Relaxed structures: Cu6InO8Cl

One point defect at a time was put into Cu6InO8Cl: Cu vacancy; In interstitial; He interstitial. The perfect cell has 32 atoms. Its lattice was held, and the atoms relaxed.

A neutral Cu vacancy in Cu6InO8Cl (Fm-3m), 32-atom cell, relaxed in r2SCAN:
{"group": "C2/m", "cell": {"a": 9.088, "b": 9.088, "c": 9.088, "beta": 90.0}, "sites": [["Cl", "4i", 0.2374, 0.5, 0.2257], ["Cu", "2a", 0, 0, 0], ["Cu", "2b", 0, 0.5, 0], ["Cu", "2d", 0, 0.5, 0.5], ["Cu", "4e", 0.25, 0.25, 0], ["Cu", "4f", 0.25, 0.25, 0.5], ["Cu", "8j", 0.0044, 0.2555, 0.2497], ["In", "4i", 0.242, 0, 0.256], ["O", "8j", 0.1042, 0.1444, 0.1052], ["O", "8j", 0.1054, 0.3572, 0.605], ["O", "8j", 0.1089, 0.3578, 0.8907], ["O", "8j", 0.1167, 0.1575, 0.3832]]}

A neutral Cu vacancy in Cu6InO8Cl (Fm-3m), 32-atom cell, relaxed in PBEsol:
{"group": "C2/m", "cell": {"a": 9.077, "b": 9.077, "c": 9.077, "beta": 90.0}, "sites": [["Cl", "4i", 0.2298, 0.5, 0.2203], ["Cu", "2a", 0, 0, 0], ["Cu", "2b", 0, 0.5, 0], ["Cu", "2d", 0, 0.5, 0.5], ["Cu", "4e", 0.25, 0.25, 0], ["Cu", "4f", 0.25, 0.25, 0.5], ["Cu", "8j", 0.0051, 0.2565, 0.2495], ["In", "4i", 0.242, 0, 0.256], ["O", "8j", 0.1046, 0.1442, 0.1054], ["O", "8j", 0.1057, 0.3573, 0.6053], ["O", "8j", 0.109, 0.3579, 0.8907], ["O", "8j", 0.1157, 0.157, 0.3841]]}

A neutral In interstitial in Cu6InO8Cl (Fm-3m), 32-atom cell, relaxed in r2SCAN:
33
Lattice="-4.544 0 4.544 -4.544 0 -4.544 0 -9.088 0" pbc="T T T"
Cl -4.501 -4.512 -4.48
O -5.797 -7.791 -3.261
O -5.803 -1.251 -3.251
In -4.476 -6.242 -2.689
Cu -4.507 -2.214 -2.274
Cu -6.858 -4.406 -2.204
Cu -4.555 -8.761 -1.675
O -7.754 -7.712 -1.316
O -5.804 -3.135 -1.286
O -3.212 -3.138 -1.289
O -7.763 -1.264 -1.287
O -5.85 -5.657 -1.242
O -3.132 -5.656 -1.219
Cu -6.713 -6.778 -0.02
Cu -2.278 -6.777 0.015
Cu -6.78 -2.198 0.012
Cu -2.236 -2.202 0.008
In -4.504 -4.44 0.052
Cl -4.479 -9.011 0.436
O -7.715 -7.78 1.246
O -5.811 -5.757 1.335
O -3.202 -5.759 1.349
O -5.796 -3.147 1.307
O -3.218 -3.149 1.31
O -7.758 -1.241 1.299
Cu -2.339 -9.055 2.22
Cu -6.701 -9.043 2.238
Cu -4.512 -6.719 2.303
Cu -6.689 -4.405 2.344
Cu -4.511 -2.208 2.287
O -5.809 -7.713 3.244
O -5.806 -1.257 3.254
In -4.504 -9.051 4.476

A neutral In interstitial in Cu6InO8Cl (Fm-3m), 32-atom cell, relaxed in PBEsol:
33
Lattice="-4.5387 0 4.5387 -4.5387 0 -4.5387 0 -9.0775 0" pbc="T T T"
O -5.723 -7.806 -3.184
In -4.373 -6.193 -2.733
Cu -4.515 -2.186 -2.259
Cu -6.839 -4.404 -2.212
Cu -4.724 -8.593 -1.579
O -1.273 -7.712 -1.265
O -5.797 -5.652 -1.288
O -5.806 -3.124 -1.281
O -3.223 -3.139 -1.295
O -7.782 -1.285 -1.276
O -3.082 -5.651 -1.185
Cu -6.665 -6.786 -0.084
Cl -9.021 -4.492 0.016
In -4.497 -4.445 0.045
Cu -6.788 -2.198 0.018
Cu -2.246 -2.212 -0.001
Cu -2.247 -6.773 0.068
Cl -4.381 -9.059 0.444
O -7.64 -7.76 1.188
O -5.808 -5.755 1.307
O -3.226 -3.154 1.308
O -5.797 -3.149 1.295
O -1.276 -1.274 1.276
O -7.757 -1.23 1.308
O -3.204 -5.763 1.366
Cu -2.382 -0.001 2.188
Cu -6.746 -9.018 2.27
Cu -4.529 -6.721 2.298
Cu -6.673 -4.4 2.341
Cu -4.53 -2.211 2.284
O -3.223 -7.716 3.197
O -5.825 -1.249 3.25
In -4.497 -9.045 4.491

A neutral He interstitial in Cu6InO8Cl (Fm-3m), 32-atom cell, relaxed in r2SCAN:
{"group": "Amm2", "cell": {"a": 9.088, "b": 9.088, "c": 9.088}, "sites": [["Cl", "2a", 0, 0, 0.4975], ["Cl", "2b", 0.5, 0, 0.9327], ["Cu", "4c", 0.2442, 0, 0.2584], ["Cu", "4c", 0.2496, 0, 0.7523], ["Cu", "4d", 0, 0.2492, 0.7526], ["Cu", "4e", 0.5, 0.243, 0.7588], ["Cu", "8f", 0.2488, 0.2499, 0.5033], ["He", "2b", 0.5, 0, 0.1956], ["In", "2a", 0, 0, 0.0027], ["In", "2b", 0.5, 0, 0.5037], ["O", "8f", 0.1424, 0.143, 0.146], ["O", "8f", 0.1426, 0.1432, 0.8597], ["O", "8f", 0.3552, 0.1441, 0.3614], ["O", "8f", 0.3555, 0.1438, 0.6444]]}

A neutral He interstitial in Cu6InO8Cl (Fm-3m), 32-atom cell, relaxed in PBEsol:
{"group": "Amm2", "cell": {"a": 9.077, "b": 9.077, "c": 9.077}, "sites": [["Cl", "2a", 0, 0, 0.4923], ["Cl", "2b", 0.5, 0, 0.927], ["Cu", "4c", 0.2434, 0, 0.2597], ["Cu", "4c", 0.2499, 0, 0.7529], ["Cu", "4d", 0, 0.2495, 0.7533], ["Cu", "4e", 0.5, 0.2418, 0.7605], ["Cu", "8f", 0.2483, 0.2495, 0.5037], ["He", "2b", 0.5, 0, 0.1904], ["In", "2a", 0, 0, 0.0031], ["In", "2b", 0.5, 0, 0.5039], ["O", "8f", 0.1423, 0.1429, 0.1463], ["O", "8f", 0.1426, 0.1432, 0.8601], ["O", "8f", 0.3552, 0.1441, 0.3619], ["O", "8f", 0.3554, 0.1438, 0.6446]]}
